Relaxed structures: Sc4PAsSb2

In Sc4PAsSb2, one As atom in 4 was replaced by Se, Sn or Te. All runs used one cell of 32 atoms, in which the atoms and the lattice relaxed.

Se substituting for As in Sc4PAsSb2 (P2/m), 1 in 4, relaxed in r2SCAN:
{"group": "C2/m", "cell": {"a": 13.706, "b": 15.826, "c": 8.026, "beta": 124.69}, "sites": [["As", "2c", 0, 0, 0.5], ["As", "4h", 0, 0.2503, 0.5], ["P", "8j", 0.2495, 0.3752, 0.4997], ["Sb", "2a", 0, 0, 0], ["Sb", "2b", 0, 0.5, 0], ["Sb", "4g", 0, 0.2485, 0], ["Sb", "8j", 0.2494, 0.3753, 0.9987], ["Sc", "4i", 0.2433, 0, 0.7243], ["Sc", "4i", 0.247, 0.5, 0.7267], ["Sc", "8j", 0.0098, 0.1246, 0.2746], ["Sc", "8j", 0.0104, 0.3725, 0.2697], ["Sc", "8j", 0.243, 0.2502, 0.7241], ["Se", "2d", 0, 0.5, 0.5]]}

Se substituting for As in Sc4PAsSb2 (P2/m), 1 in 4, relaxed in PBEsol:
{"group": "C2/m", "cell": {"a": 13.512, "b": 15.571, "c": 7.945, "beta": 124.55}, "sites": [["As", "2c", 0, 0, 0.5], ["As", "4h", 0, 0.2502, 0.5], ["P", "8j", 0.2496, 0.3752, 0.4998], ["Sb", "2a", 0, 0, 0], ["Sb", "2b", 0, 0.5, 0], ["Sb", "4g", 0, 0.2486, 0], ["Sb", "8j", 0.2495, 0.3752, 0.9989], ["Sc", "4i", 0.2429, 0, 0.7223], ["Sc", "4i", 0.2459, 0.5, 0.7242], ["Sc", "8j", 0.0105, 0.1247, 0.2758], ["Sc", "8j", 0.0111, 0.373, 0.272], ["Sc", "8j", 0.2428, 0.2501, 0.7223], ["Se", "2d", 0, 0.5, 0.5]]}

Sn substituting for As in Sc4PAsSb2 (P2/m), 1 in 4, relaxed in r2SCAN:
{"group": "C2/m", "cell": {"a": 13.813, "b": 15.925, "c": 8.052, "beta": 124.88}, "sites": [["As", "2c", 0, 0, 0.5], ["As", "4h", 0, 0.249, 0.5], ["P", "8j", 0.2485, 0.1258, 0.5003], ["Sb", "2a", 0, 0, 0], ["Sb", "2b", 0, 0.5, 0], ["Sb", "4g", 0, 0.2459, 0], ["Sb", "8j", 0.2493, 0.3753, 0.999], ["Sc", "4i", 0.2437, 0, 0.7247], ["Sc", "4i", 0.2495, 0, 0.2717], ["Sc", "8j", 0.009, 0.1242, 0.2754], ["Sc", "8j", 0.0114, 0.3699, 0.2666], ["Sc", "8j", 0.2425, 0.2499, 0.7242], ["Sn", "2d", 0, 0.5, 0.5]]}

Sn substituting for As in Sc4PAsSb2 (P2/m), 1 in 4, relaxed in PBEsol:
{"group": "C2/m", "cell": {"a": 13.608, "b": 15.696, "c": 7.96, "beta": 124.73}, "sites": [["As", "2c", 0, 0, 0.5], ["As", "4h", 0, 0.2493, 0.5], ["P", "8j", 0.2486, 0.1258, 0.5], ["Sb", "2a", 0, 0, 0], ["Sb", "2b", 0, 0.5, 0], ["Sb", "4g", 0, 0.2451, 0], ["Sb", "8j", 0.2489, 0.3757, 0.9983], ["Sc", "4i", 0.2432, 0, 0.7221], ["Sc", "4i", 0.2488, 0, 0.2729], ["Sc", "8j", 0.0095, 0.124, 0.2771], ["Sc", "8j", 0.0123, 0.369, 0.2668], ["Sc", "8j", 0.2421, 0.25, 0.7226], ["Sn", "2d", 0, 0.5, 0.5]]}

Te substituting for As in Sc4PAsSb2 (P2/m), 1 in 4, relaxed in r2SCAN:
{"group": "C2/m", "cell": {"a": 13.794, "b": 15.911, "c": 8.058, "beta": 124.79}, "sites": [["As", "2c", 0, 0, 0.5], ["As", "4h", 0, 0.2497, 0.5], ["P", "8j", 0.2498, 0.1253, 0.501], ["Sb", "2a", 0, 0, 0], ["Sb", "2b", 0, 0.5, 0], ["Sb", "4g", 0, 0.2442, 0], ["Sb", "8j", 0.2493, 0.3753, 0.9985], ["Sc", "4i", 0.2437, 0, 0.7256], ["Sc", "4i", 0.2466, 0, 0.2693], ["Sc", "8j", 0.0094, 0.1239, 0.2767], ["Sc", "8j", 0.0112, 0.3681, 0.2621], ["Sc", "8j", 0.2425, 0.2502, 0.7242], ["Te", "2d", 0, 0.5, 0.5]]}

Te substituting for As in Sc4PAsSb2 (P2/m), 1 in 4, relaxed in PBEsol:
{"group": "C2/m", "cell": {"a": 13.601, "b": 15.66, "c": 7.973, "beta": 124.68}, "sites": [["As", "2c", 0, 0, 0.5], ["As", "4h", 0, 0.2498, 0.5], ["P", "8j", 0.2497, 0.1253, 0.5009], ["Sb", "2a", 0, 0, 0], ["Sb", "2b", 0, 0.5, 0], ["Sb", "4g", 0, 0.2437, 0], ["Sb", "8j", 0.2492, 0.3754, 0.9983], ["Sc", "4i", 0.2432, 0, 0.7235], ["Sc", "4i", 0.2474, 0, 0.2719], ["Sc", "8j", 0.01, 0.1237, 0.2781], ["Sc", "8j", 0.012, 0.3681, 0.2638], ["Sc", "8j", 0.2424, 0.2501, 0.7226], ["Te", "2d", 0, 0.5, 0.5]]}
